Monoclinic Cu3Al4 from first principles

Cu3Al4 was built from Ni3Al4 (C2/m; itself made from Ni3Sn4 by substitution) by replacing Ni by Cu.

We optimised the atoms and lattice with plane-wave PBEsol in VASP, keeping the symmetry.

Computing times, on virtual CPUs of a shared server
Method | k-points | One run
PBEsol (VASP) | 10×10×8 | 2.5 min on 4 CPUs
One run is the wall time to compute the 7-atom cell from scratch, at fixed geometry with those k-points, plus any analysis of its bands, orbitals and charges, which differs between methods.

The density of states is a broadened average over interpolated bands, and can be 20% or more from the value at the Fermi level itself.

The crystal is monoclinic (C2/m). Its primitive cell in extended XYZ format, in Å:
7
Lattice="5.7139 -1.9509 -0.2905 5.7139 1.9509 -0.2905 -1.4918 0 4.6854" pbc="T T T"
Al 6 0 1.142
Al 3.936 0 2.963
Al 9.248 0 0.516
Al 0.689 0 3.588
Cu 0 0 0
Cu 7.935 0 2.698
Cu 2.001 0 1.406

Method | Formation energy (eV/atom) | Volume per atom (Å³) | Density of states at E_F (states/eV per atom)
PBEsol | −0.136 | 14.68 | 0.29

It has no band gap in PBEsol, and the states at the Fermi level are mainly Cu d, Cu p and Al p. The machine-learned potential PET-OMat-S has no result, as it relaxes the parent to another structure.